Relaxed structures: La2Pd3TiGe4

In La2Pd3TiGe4, one Pd atom in 9 (5-fold site) was replaced by Cd or Pt. All runs used one cell of 30 atoms, in which the atoms and the lattice relaxed.

La2Pd3TiGe4 (C222), relaxed in r2SCAN:
{"group": "C222", "cell": {"a": 6.065, "b": 6.067, "c": 10.755}, "sites": [["Ge", "2c", 0, 0.5, 0.5], ["Ge", "2d", 0, 0, 0.5], ["Ge", "4k", 0.25, 0.25, 0.1378], ["La", "4k", 0.25, 0.25, 0.7399], ["Pd", "2b", 0, 0.5, 0], ["Pd", "4k", 0.25, 0.25, 0.3756], ["Ti", "2a", 0, 0, 0]]}

La2Pd3TiGe4 (C222), relaxed in PBEsol:
{"group": "C222", "cell": {"a": 6.011, "b": 6.012, "c": 10.656}, "sites": [["Ge", "2c", 0, 0.5, 0.5], ["Ge", "2d", 0, 0, 0.5], ["Ge", "4k", 0.25, 0.25, 0.1384], ["La", "4k", 0.25, 0.25, 0.7407], ["Pd", "2b", 0, 0.5, 0], ["Pd", "4k", 0.25, 0.25, 0.3745], ["Ti", "2a", 0, 0, 0]]}

La2Pd3TiGe4 (C222), relaxed in HSE06:
{"group": "C222", "cell": {"a": 6.037, "b": 6.041, "c": 10.78}, "sites": [["Ge", "2c", 0, 0.5, 0.5], ["Ge", "2d", 0, 0, 0.5], ["Ge", "4k", 0.25, 0.25, 0.138], ["La", "4k", 0.25, 0.25, 0.7407], ["Pd", "2b", 0, 0.5, 0], ["Pd", "4k", 0.25, 0.25, 0.3754], ["Ti", "2a", 0, 0, 0]]}

Cd substituting for Pd (5-fold site) in La2Pd3TiGe4 (C222), 1 in 9, relaxed in r2SCAN:
30
Lattice="4.3156 4.3299 0 -8.6449 4.3435 0 0 0 10.7298" pbc="T T T"
Pd -2.19 2.17 0.014
Ti -4.325 4.339 0.004
Ti -0.002 4.38 0.015
Pd -6.46 6.508 0.014
Pd -2.167 6.504 0
Ti -4.332 8.628 0.015
Ge -6.489 4.344 1.472
Ge -2.16 4.334 1.472
Ge 2.156 4.332 1.477
La -4.345 2.195 2.744
La -4.305 6.483 2.744
La -0.002 2.167 2.764
Pd -6.484 4.335 4.04
Pd -2.166 4.343 4.04
Pd 2.156 4.332 4.03
Ge -2.27 2.172 5.294
Ge -0.007 4.45 5.32
Ge -6.38 6.506 5.294
Ge -2.167 6.504 5.345
Ge -4.327 8.558 5.32
Ge -4.325 4.339 5.351
Pd -4.341 2.204 6.727
Pd -4.308 6.474 6.727
Cd -0.002 2.167 6.772
La -6.454 4.305 7.945
La 2.156 4.332 7.941
La -2.196 4.373 7.945
Ge -4.327 2.184 9.264
Ge -4.322 6.494 9.264
Ge -0.002 2.167 9.406

Cd substituting for Pd (5-fold site) in La2Pd3TiGe4 (C222), 1 in 9, relaxed in PBEsol:
30
Lattice="4.2778 4.2904 0 -8.5648 4.2996 0 0 0 10.6283" pbc="T T T"
Pd -2.172 2.15 0.016
Ti -4.284 4.297 0.002
Ti -0.001 4.348 0.016
Pd -6.395 6.443 0.016
Ti -4.289 8.535 0.016
Ge -6.427 4.298 1.464
Ge -2.141 4.295 1.464
Ge 2.137 4.292 1.469
La -0.002 2.147 2.719
La -4.302 2.172 2.716
La -4.266 6.421 2.716
Pd -6.425 4.29 3.987
Pd -2.143 4.303 3.987
Pd 2.137 4.292 3.981
Ge -2.225 2.153 5.243
Ge -6.343 6.44 5.243
Ge -4.284 4.297 5.299
Ge -0.006 4.384 5.27
Ge -2.145 6.442 5.298
Ge -4.285 8.499 5.27
Cd -0.002 2.147 6.736
Pd -4.291 2.174 6.658
Pd -4.277 6.419 6.658
La -6.396 4.262 7.88
La -2.172 4.331 7.88
La 2.137 4.292 7.888
Ge -4.286 2.165 9.162
Ge -4.282 6.428 9.162
Ge -0.002 2.147 9.328
Pd -2.145 6.442 10.624

Cd substituting for Pd (5-fold site) in La2Pd3TiGe4 (C222), 1 in 9, relaxed in HSE06:
30
Lattice="4.2987 4.3113 0 -8.6065 4.3205 0 0 0 10.7665" pbc="T T T"
Pd -2.179 2.161 0.013
Ti -4.305 4.317 0.006
Ti -0.003 4.361 0.016
Pd -6.431 6.474 0.013
Pd -2.155 6.473 0.003
Ti -4.308 8.585 0.016
Ge -6.46 4.321 1.479
Ge -2.15 4.314 1.479
Ge 2.148 4.313 1.478
La -4.325 2.183 2.747
La -4.284 6.452 2.747
La -0.002 2.157 2.759
Pd -6.454 4.313 4.049
Pd -2.155 4.322 4.049
Pd 2.148 4.313 4.031
Ge -2.258 2.16 5.308
Ge -0.004 4.427 5.336
Ge -6.351 6.475 5.308
Ge -4.307 8.519 5.336
Ge -4.305 4.317 5.371
Ge -2.155 6.473 5.364
Pd -4.317 2.188 6.76
Cd -0.002 2.157 6.805
Pd -4.292 6.447 6.76
La -6.422 4.282 7.978
La 2.148 4.313 7.981
La -2.187 4.353 7.978
Ge -4.308 2.173 9.296
Ge -4.301 6.462 9.296
Ge -0.002 2.157 9.437

Pt substituting for Pd (5-fold site) in La2Pd3TiGe4 (C222), 1 in 9, relaxed in r2SCAN:
30
Lattice="4.2949 4.2946 0 -8.5891 4.294 0 0 0 10.7327" pbc="T T T"
Ti 0.001 0.006 0.001
Ti -4.294 4.294 0.001
Ti 0 4.288 0.001
Pd -2.147 6.441 0.002
Ge -6.442 4.297 1.479
Ge -2.147 4.292 1.479
Ge 2.148 4.294 1.48
La 0 2.147 2.808
La -4.295 6.443 2.79
La 0.001 6.44 2.79
Pd -6.44 4.293 4.038
Pd -2.149 4.295 4.038
Pd 2.148 4.294 4.039
Ge -2.157 2.147 5.36
Ge -4.294 4.294 5.371
Ge 0 4.306 5.364
Ge -6.432 6.442 5.36
Ge -2.147 6.441 5.369
Ge -4.294 8.577 5.364
Pt 0 2.147 6.68
Pd -4.298 2.151 6.705
Pd -4.291 6.437 6.705
La -6.448 4.3 7.942
La -2.141 4.288 7.942
La 2.148 4.294 7.937
Ge 0 2.147 9.238
Ge -4.296 6.444 9.259
Ge 0.002 6.439 9.259
Pd -2.143 2.146 10.729
Pd 2.144 2.148 10.729

Pt substituting for Pd (5-fold site) in La2Pd3TiGe4 (C222), 1 in 9, relaxed in PBEsol:
30
Lattice="4.2559 4.2556 0 -8.5112 4.2551 0 0 0 10.6423" pbc="T T T"
Ti -0.001 0.003 0.003
Ti -4.256 4.255 0.001
Ti 0.001 4.253 0.003
Pd -2.128 6.383 0.002
Ge -6.383 4.257 1.472
Ge -2.128 4.253 1.472
Ge 2.128 4.256 1.475
La 0 2.128 2.774
La -4.255 6.384 2.757
La 0 6.382 2.757
Pd -6.381 4.253 3.989
Pd -2.13 4.257 3.989
Pd 2.128 4.256 3.992
Ge -2.14 2.129 5.313
Ge -4.256 4.255 5.324
Ge -0.001 4.269 5.316
Ge -6.371 6.382 5.313
Ge -2.128 6.383 5.323
Ge -4.254 8.497 5.316
Pt 0 2.128 6.641
Pd -4.26 2.133 6.661
Pd -4.251 6.378 6.661
La -2.121 4.249 7.885
La -6.39 4.262 7.885
La 2.128 4.256 7.878
Ge 0 2.128 9.163
Ge -4.256 6.385 9.173
Ge 0.001 6.381 9.173
Pd -2.126 2.126 10.641
Pd 2.126 2.13 10.641

Pt substituting for Pd (5-fold site) in La2Pd3TiGe4 (C222), 1 in 9, relaxed in HSE06:
30
Lattice="4.2777 4.276 0 -8.5548 4.2753 0 0 0 10.7508" pbc="T T T"
Ti 0.001 0.01 0.001
Ti -4.277 4.276 0.003
Ti -0.001 4.266 0.001
Pd -2.138 6.414 0.003
Ge -6.417 4.279 1.483
Ge -2.137 4.272 1.483
Ge 2.139 4.276 1.484
La 0 2.138 2.809
La -4.277 6.417 2.787
La 0.001 6.411 2.787
Pd -6.413 4.276 4.045
Pd -2.142 4.275 4.045
Pd 2.139 4.276 4.043
Ge -2.152 2.136 5.371
Ge -4.277 4.276 5.381
Ge 0.001 4.29 5.373
Ge -6.403 6.415 5.371
Ge -2.138 6.414 5.376
Ge -4.278 8.537 5.373
Pd -4.284 2.142 6.72
Pt 0 2.138 6.685
Pd -4.27 6.409 6.72
La -6.422 4.282 7.963
La -2.133 4.269 7.963
La 2.139 4.276 7.955
Ge 0 2.138 9.245
Ge -4.279 6.417 9.275
Ge 0.002 6.41 9.275
Pd -2.134 2.136 10.746
Pd 2.134 2.14 10.746
